Relaxed structures from a DFT study of interstitial H in GeSi (F-43m); ordered model

They can include metastable forms, forms that only their symmetry keeps from distorting, and reference structures, such as a clean host or a free molecule. Many lattices were held, and may come from another functional.

A supercell with the defect (32 Ge, 1 H and 32 Si atoms, charge -1), relaxed in r2SCAN:
65
Lattice="0 11.1066 0 -11.1066 0 0 0 0 11.1066" pbc="T T T"
Ge -0.076 0.035 0.036
Ge -2.783 2.785 0.004
Ge -5.544 5.546 0.004
Ge -8.293 8.253 0.036
Si -9.731 1.389 1.391
Si -4.169 1.381 1.382
Si -6.948 4.159 1.382
Si -1.385 4.164 1.395
Si -9.723 6.912 1.396
Si -4.165 6.944 1.395
Si -6.939 9.703 1.391
Si -1.417 9.712 1.396
Ge -2.783 0.003 2.786
Ge -11.09 2.791 2.792
Ge -5.556 2.773 2.774
Ge -8.326 5.546 2.786
Ge -2.773 5.556 2.78
Ge -11.105 8.331 2.773
Ge -5.538 8.344 2.792
Ge -8.336 11.099 2.768
Si -6.948 1.381 4.16
Si -1.385 1.394 4.165
Si -9.718 4.184 4.185
Si -4.165 4.164 4.165
Si -6.935 6.944 4.165
Si -1.384 6.945 4.174
Si -9.717 9.719 4.169
Si -4.145 9.718 4.185
Ge -5.544 0.003 5.547
Ge -8.326 2.785 5.547
Ge -2.773 2.779 5.557
Ge -11.093 5.577 5.578
Ge -5.55 5.556 5.557
Ge -8.338 8.314 5.555
Ge -2.751 8.342 5.578
Ge -0.015 11.097 5.555
Si -9.723 1.395 6.913
Si -4.165 1.394 6.945
Si -6.935 4.163 6.945
Si -1.384 4.173 6.946
Si -4.155 6.945 6.946
Si -6.934 9.712 6.913
Si -9.747 6.988 6.989
Si -1.34 9.689 6.989
Ge -8.294 0.035 8.254
Ge -11.105 2.772 8.332
Ge -5.538 2.791 8.346
Ge -8.338 5.554 8.315
Ge -2.751 5.577 8.343
Ge -5.557 8.331 8.331
Ge -2.775 11.097 8.315
Ge -10.968 8.468 8.468
Si -6.939 1.389 9.705
Si -1.417 1.395 9.713
Si -9.717 4.168 9.72
Si -4.145 4.184 9.719
Si -6.934 6.912 9.713
Si -1.34 6.988 9.69
Si -4.161 9.719 9.72
Si -9.447 9.988 9.989
H -8.516 10.92 10.92
Ge -8.336 2.767 11.101
Ge -0.015 5.554 11.098
Ge -2.775 8.314 11.098
Ge -5.562 11.099 11.101

A supercell with the defect (108 Ge, 1 H and 108 Si atoms, charge -1), relaxed in r2SCAN:
217
Lattice="0 16.6599 0 -16.6599 0 0 0 0 16.6599" pbc="T T T"
Ge -0.08 0.032 0.032
Ge -8.333 2.775 -0.002
Ge -2.786 2.787 -0.001
Ge -11.108 5.55 -0.002
Ge -5.558 5.555 -0.001
Ge -8.328 8.325 -0.001
Ge -11.096 11.097 -0.001
Ge -13.851 13.803 0.032
Si -15.288 1.384 1.385
Si -9.725 1.379 1.379
Si -4.167 1.387 1.388
Si -12.505 4.158 1.379
Si -6.945 4.162 1.387
Si -1.388 4.163 1.393
Si -15.273 6.939 1.387
Si -9.721 6.939 1.387
Si -4.168 6.94 1.388
Si -12.496 9.716 1.388
Si -6.943 9.715 1.388
Si -1.391 9.717 1.383
Si -15.28 12.462 1.393
Si -9.72 12.496 1.393
Si -4.167 12.492 1.383
Si -12.499 15.255 1.385
Si -6.944 15.27 1.387
Si -1.421 15.263 1.393
Ge -8.333 -0.001 2.775
Ge -2.786 -0.001 2.787
Ge -16.65 2.784 2.783
Ge -11.113 2.77 2.769
Ge -5.554 2.776 2.776
Ge -13.884 5.55 2.775
Ge -8.332 5.551 2.775
Ge -2.777 5.554 2.775
Ge -11.107 8.329 2.776
Ge -5.554 8.329 2.776
Ge -0.001 8.331 2.774
Ge -13.884 11.097 2.787
Ge -8.329 11.106 2.775
Ge -2.777 11.106 2.773
Ge -11.099 13.894 2.783
Ge -5.553 13.882 2.774
Ge 0.001 13.884 2.766
Ge -13.89 16.653 2.764
Si -12.505 1.379 4.159
Si -6.945 1.387 4.163
Si -1.388 1.392 4.163
Si -15.277 4.173 4.173
Si -9.724 4.159 4.16
Si -4.165 4.164 4.164
Si -12.497 6.939 4.163
Si -6.944 6.94 4.164
Si -1.389 6.942 4.165
Si -15.272 9.711 4.171
Si -9.719 9.718 4.164
Si -4.165 9.718 4.164
Si -12.491 12.496 4.163
Si -6.941 12.494 4.165
Si -1.387 12.496 4.159
Si -15.273 15.271 4.162
Si -9.711 15.267 4.173
Si -4.172 15.271 4.171
Ge -11.108 -0.001 5.55
Ge -13.884 2.775 5.55
Ge -5.558 0 5.555
Ge -0.002 -0.001 5.55
Ge -8.332 2.776 5.55
Ge -2.777 2.775 5.553
Ge -11.107 5.551 5.55
Ge -5.554 5.553 5.552
Ge -0.001 5.56 5.559
Ge -13.883 8.325 5.555
Ge -8.331 8.329 5.552
Ge -2.777 8.331 5.553
Ge -11.108 11.106 5.553
Ge -5.552 11.107 5.553
Ge -0.001 11.107 5.551
Ge -13.885 13.881 5.55
Ge -8.323 13.882 5.559
Ge -2.776 13.882 5.551
Si -15.273 1.386 6.94
Si -9.721 1.387 6.939
Si -4.168 1.387 6.941
Si -12.497 4.162 6.939
Si -6.944 4.163 6.94
Si -1.389 4.164 6.943
Si -15.274 6.946 6.946
Si -9.72 6.94 6.94
Si -4.166 6.941 6.941
Si -12.496 9.715 6.941
Si -6.943 9.717 6.941
Si -1.389 9.719 6.944
Si -15.273 12.494 6.941
Si -9.719 12.494 6.943
Si -4.164 12.494 6.944
Si -12.497 15.27 6.94
Si -6.937 15.269 6.946
Si -1.39 15.27 6.941
Ge -8.328 0 8.324
Ge -2.78 -0.001 8.328
Ge -11.107 2.776 8.328
Ge -5.554 2.776 8.329
Ge -0.001 2.774 8.33
Ge -13.883 5.555 8.324
Ge -8.331 5.553 8.329
Ge -2.777 5.554 8.33
Ge -11.107 8.329 8.329
Ge -5.553 8.33 8.33
Ge 0.001 8.335 8.335
Ge -13.885 11.103 8.328
Ge -8.33 11.107 8.33
Ge -2.774 11.109 8.334
Ge -11.109 13.882 8.33
Ge -5.548 13.884 8.335
Ge -0.001 13.883 8.331
Ge -13.885 16.658 8.33
Si -12.496 1.387 9.717
Si -6.943 1.387 9.716
Si -1.391 1.382 9.717
Si -15.272 4.17 9.711
Si -9.719 4.164 9.719
Si -4.165 4.164 9.719
Si -12.496 6.94 9.716
Si -6.943 6.941 9.718
Si -1.389 6.943 9.72
Si -15.276 9.725 9.726
Si -9.719 9.718 9.719
Si -4.165 9.718 9.719
Si -12.501 12.492 9.717
Si -6.94 12.494 9.72
Si -1.387 12.496 9.727
Si -15.273 15.27 9.722
Si -9.713 15.271 9.711
Si -4.158 15.267 9.726
Ge -11.096 -0.001 11.097
Ge -5.555 -0.001 11.102
Ge -13.884 2.787 11.097
Ge -8.329 2.775 11.105
Ge -2.777 2.774 11.105
Ge -11.108 5.554 11.105
Ge -5.552 5.554 11.106
Ge -0.001 5.552 11.106
Ge -13.885 8.328 11.102
Ge -8.33 8.331 11.106
Ge -2.774 8.334 11.109
Ge -16.649 11.123 11.122
Ge -11.11 11.106 11.105
Ge -5.549 11.109 11.109
Ge -13.895 13.866 11.108
Ge -8.331 13.882 11.106
Ge -2.76 13.894 11.122
Ge -0.017 16.648 11.108
Si -15.28 1.393 12.462
Si -9.72 1.392 12.496
Si -4.167 1.382 12.492
Si -12.491 4.163 12.496
Si -6.941 4.164 12.495
Si -1.387 4.159 12.497
Si -15.273 6.941 12.494
Si -9.719 6.942 12.495
Si -4.164 6.943 12.494
Si -12.501 9.717 12.492
Si -6.94 9.719 12.494
Si -1.387 9.727 12.496
Si -15.307 12.535 12.536
Si -9.725 12.496 12.497
Si -4.157 12.496 12.496
Si -1.348 15.236 12.536
Si -12.49 15.263 12.462
Si -6.942 15.27 12.494
Ge -13.851 0.032 13.803
Ge -8.332 -0.001 13.88
Ge -11.099 2.784 13.893
Ge -5.553 2.774 13.882
Ge 0.001 2.767 13.883
Ge -13.885 5.551 13.88
Ge -8.323 5.56 13.882
Ge -2.776 5.552 13.881
Ge -11.109 8.331 13.882
Ge -5.548 8.335 13.884
Ge -0.001 8.332 13.882
Ge -13.895 11.108 13.866
Ge -8.331 11.107 13.881
Ge -2.76 11.123 13.893
Ge -11.117 13.884 13.883
Ge -5.552 13.883 13.882
Ge -2.775 16.648 13.866
Ge -16.53 14.013 14.012
Si -1.348 12.535 15.237
Si -12.499 1.384 15.255
Si -6.944 1.386 15.271
Si -1.421 1.393 15.264
Si -15.273 4.162 15.271
Si -9.711 4.173 15.267
Si -4.172 4.17 15.272
Si -12.497 6.939 15.271
Si -6.937 6.946 15.27
Si -1.39 6.941 15.271
Si -15.273 9.721 15.27
Si -9.713 9.711 15.272
Si -4.158 9.725 15.268
Si -12.49 12.462 15.264
Si -6.942 12.494 15.271
Si -9.722 15.271 15.271
Si -4.162 15.27 15.27
Si -15.007 15.536 15.536
H -14.074 16.469 16.469
Ge -0.017 11.108 16.647
Ge -2.775 13.866 16.647
Ge -13.89 2.764 16.652
Ge -0.002 5.551 16.658
Ge -13.885 8.33 16.657
Ge -2.78 8.328 16.658
Ge -5.555 11.103 16.658
Ge -8.332 13.881 16.658
Ge -11.119 16.653 16.652
Ge -5.553 16.658 16.657

A supercell with the defect (32 Ge, 1 H and 32 Si atoms, charge -1), relaxed in HSE06 with r2SCAN's correction to the forces for the k-mesh:
65
Lattice="0 11.0927 0 -11.0927 0 0 0 0 11.0927" pbc="T T T"
Ge -0.081 0.03 0.029
Ge -8.289 8.239 0.029
Si -9.725 1.38 1.381
Si -4.171 1.374 1.375
Si -6.946 4.148 1.375
Si -1.39 4.152 1.388
Si -9.719 6.897 1.389
Si -4.168 6.93 1.388
Si -6.939 9.686 1.381
Si -1.422 9.693 1.389
Ge -2.784 -0.001 2.775
Ge -11.08 2.782 2.78
Ge -5.554 2.765 2.764
Ge -8.321 5.535 2.775
Ge -2.775 5.544 2.769
Ge -5.538 8.331 2.781
Ge -0.003 8.316 2.764
Ge -8.331 11.081 2.757
Si -6.946 1.373 4.149
Si -1.39 1.387 4.153
Si -9.712 4.173 4.174
Si -4.166 4.153 4.155
Si -6.933 6.93 4.153
Si -1.389 6.93 4.163
Si -9.711 9.701 4.159
Si -4.147 9.7 4.174
Ge -5.542 -0.001 5.533
Ge -8.321 2.777 5.533
Ge -2.775 2.771 5.543
Ge -5.549 5.544 5.543
Ge -8.334 8.298 5.541
Ge -0.022 11.079 5.542
Ge -11.085 5.566 5.564
Ge -2.754 8.327 5.564
Si -9.719 1.388 6.898
Si -4.168 1.387 6.932
Si -6.933 4.151 6.932
Si -1.389 4.162 6.932
Si -4.158 6.931 6.932
Si -6.932 9.693 6.898
Si -9.744 6.974 6.976
Si -1.345 9.669 6.976
Ge -8.29 0.03 8.236
Ge -5.539 2.781 8.332
Ge -0.003 2.765 8.315
Ge -8.333 5.543 8.296
Ge -2.754 5.566 8.325
Ge -5.554 8.317 8.315
Ge -2.776 11.079 8.296
Ge -10.956 8.457 8.455
Si -6.941 1.378 9.689
Si -1.422 1.388 9.695
Si -9.711 4.159 9.703
Si -4.147 4.172 9.701
Si -6.932 6.898 9.694
Si -1.346 6.974 9.67
Si -4.161 9.702 9.703
Si -9.437 9.975 9.976
H -8.498 10.915 10.911
Ge -8.331 2.759 11.08
Ge -2.784 2.777 11.09
Ge -5.543 5.535 11.09
Ge -0.021 5.543 11.077
Ge -2.776 8.298 11.077
Ge -5.56 11.081 11.08

A supercell with the defect (32 Ge, 1 H and 32 Si atoms, charge -1), relaxed in PBEsol with r2SCAN's correction to the forces for the k-mesh:
65
Lattice="0 11.1205 0 -11.1205 0 0 0 0 11.1205" pbc="T T T"
Ge -0.085 0.03 0.029
Ge -8.31 8.256 0.029
Si -9.744 1.379 1.38
Si -4.181 1.376 1.377
Si -6.964 4.159 1.377
Si -1.392 4.161 1.393
Si -9.747 6.913 1.393
Si -4.179 6.948 1.393
Si -6.961 9.716 1.381
Si -1.428 9.714 1.393
Ge -2.791 0 2.781
Ge -11.102 2.788 2.786
Ge -5.569 2.771 2.77
Ge -8.341 5.549 2.781
Ge -2.784 5.557 2.776
Ge -0.004 8.337 2.772
Ge -5.552 8.358 2.786
Ge -8.353 11.108 2.765
Si -6.964 1.376 4.159
Si -1.392 1.392 4.16
Si -9.736 4.186 4.186
Si -4.178 4.163 4.165
Si -6.948 6.948 4.16
Si -1.394 6.947 4.173
Si -9.735 9.725 4.172
Si -4.154 9.725 4.186
Ge -5.556 0 5.548
Ge -8.34 2.784 5.547
Ge -2.783 2.776 5.556
Ge -11.113 5.582 5.581
Ge -5.564 5.557 5.556
Ge -8.355 8.314 5.554
Ge -2.758 8.347 5.581
Ge -0.026 11.106 5.554
Si -9.747 1.392 6.912
Si -1.393 4.172 6.948
Si -4.169 6.947 6.948
Si -6.949 9.714 6.912
Si -4.181 1.392 6.95
Si -6.948 4.16 6.95
Si -9.77 6.996 6.998
Si -1.344 9.691 6.998
Ge -8.314 0.027 8.249
Ge -0.004 2.772 8.336
Ge -8.356 5.555 8.314
Ge -2.759 5.582 8.345
Ge -5.568 8.337 8.336
Ge -2.785 11.105 8.314
Ge -5.556 2.784 8.36
Ge -10.968 8.493 8.488
Si -6.967 1.373 9.719
Si -1.429 1.391 9.715
Si -9.736 4.17 9.727
Si -4.156 4.184 9.726
Si -6.95 6.912 9.715
Si -1.343 6.997 9.689
Si -4.17 9.725 9.727
Si -9.463 9.998 9.998
H -8.502 10.959 10.954
Ge -8.353 2.768 11.108
Ge -2.791 2.784 11.118
Ge -5.556 5.549 11.118
Ge -0.026 5.557 11.103
Ge -2.783 8.315 11.103
Ge -5.573 11.107 11.108
